MnFe4Co2Pt (I4/mmm)

This crystal was derived from MnFe4Co2Ni (I4/mmm; itself made from Fe5Co3 by substitution) by replacing Ni by Pt.

How was it computed?
PBEsol: plane-wave DFT (VASP), gave the structure
HSE06: hybrid DFT (our DFT code), at the PBEsol geometry

Computing times, on virtual CPUs of a shared Intel Xeon server
Method | k-points | One run
PBEsol (VASP) | 9×9×9 | not given
rMS-RPBEl (VASP) | 9×9×9 | not given
r2SCAN (our DFT code) | 9×9×9 | 2.2 min on 1 CPU
HSE06 (our DFT code) | 7×7×7 | 72 s on 12 CPUs
PBEsol+DMFT (w2dynamics) | 10×10×10 | not given
One run is the wall time to compute the 8-atom cell from scratch, at fixed geometry with those k-points, plus any analysis of its bands, orbitals and charges, which differs between methods. DMFT's k-points and times are for primitive cells, which can have fewer atoms, and one run covers its bands and all the iterations of its loop.

The formation energy's elemental references include antiferromagnetic fcc Mn. The anisotropy is the energy with the spins across an axis, as a mean over such directions, less that with them along it. Here that axis is the crystal's main axis of symmetry. It is the spin-orbit part alone, with no dipolar or shape energy, for a perfectly ordered crystal at 0 K, from the magnetic force theorem on a finer k-mesh than the one listed (in the first method, 16×16×16). In tests on 17 metals, PBEsol gave the measured sign for 16, but came within a factor of two for only 10. HSE06 tends to make a metal's bands too wide and its moments too large, so a GGA is often nearer to measurement. The spins were started parallel, and another order may lie lower.

Where are the atoms?
The crystal is tetragonal (I4/mmm). Its primitive cell in JSON:
{"lattice_angstrom": [[-2.8767, 2.8767, 2.8678], [2.8767, -2.8767, 2.8678], [2.8767, 2.8767, -2.8678]], "species": ["Mn", "Fe", "Fe", "Fe", "Fe", "Co", "Co", "Pt"], "fractional": [[0.0, 0.0, 0.0], [0.5, 0.0, 0.0], [0.0, 0.0, 0.5], [0.0, 0.5, 0.0], [0.5, 0.5, 0.5], [0.5, 0.0, 0.5], [0.0, 0.5, 0.5], [0.5, 0.5, 0.0]]}

What does the calculation predict?
Formation energy (eV/atom): PBEsol gives 0.046
Spin moment per atom (μB): PBEsol gives 2.20, HSE06 gives 2.48
Volume per atom (Å³): PBEsol gives 11.87
Magnetocrystalline anisotropy (positive for an easy axis), in meV/atom: PBEsol gives 0.144

It has no band gap in PBEsol. It has none in HSE06 either. In our DFT code, PBEsol gives a magnetocrystalline anisotropy (positive for an easy axis) of 0.211 meV/atom. With levels on about a quarter more k-points along each axis than its usual fine mesh, PBEsol gives a magnetocrystalline anisotropy (positive for an easy axis) of 0.156 meV/atom. rVV10 in our DFT code disagrees on the magnetocrystalline anisotropy (positive for an easy axis), giving 0.259 meV/atom. r2SCAN in our DFT code disagrees on the magnetocrystalline anisotropy (positive for an easy axis), giving 0.046 meV/atom. Dynamical mean-field theory (PBEsol+DMFT in w2dynamics; U = 7.3 eV and J = 0.88 eV on Co d; U = 6.6 eV and J = 0.82 eV on Fe d; U = 6 eV and J = 0.76 eV on Mn d) describes the paramagnet at 600 K. Such results depend on U and J. The paramagnet is a bad metal, in which d electrons of Mn and Fe scatter too strongly to form quasiparticles, so it has no mass enhancement. It has unscreened d moments of up to 3.0 μB.

What is known of its stability?
At 0 K, PBEsol in our DFT code finds no imaginary vibration at the zone centre. In PBEsol it is unstable against its elements.